Relaxed structures: Ti3Co2NiSi3

In Ti3Co2NiSi3, a fraction x of the Si atoms was replaced by Ge. Every composition used one cell of 9 atoms with 3 of these sites, and the atoms and the lattice relaxed.

Ti3Co2NiSi2Ge (Pm), relaxed in PBE:
{"group": "Pm", "cell": {"a": 6.104, "b": 3.694, "c": 6.109, "beta": 119.64}, "sites": [["Co", "1a", 0.7617, 0, 0.0086], ["Co", "1a", 0.9885, 0, 0.7519], ["Ge", "1a", 0.3333, 0, 0.6676], ["Ni", "1a", 0.244, 0, 0.2347], ["Si", "1a", 0.6675, 0, 0.3338], ["Si", "1b", 0.9983, 0.5, 0.9982], ["Ti", "1b", 0.4318, 0.5, 0.0055], ["Ti", "1b", 0.5821, 0.5, 0.576], ["Ti", "1b", 0.9928, 0.5, 0.4238]]}
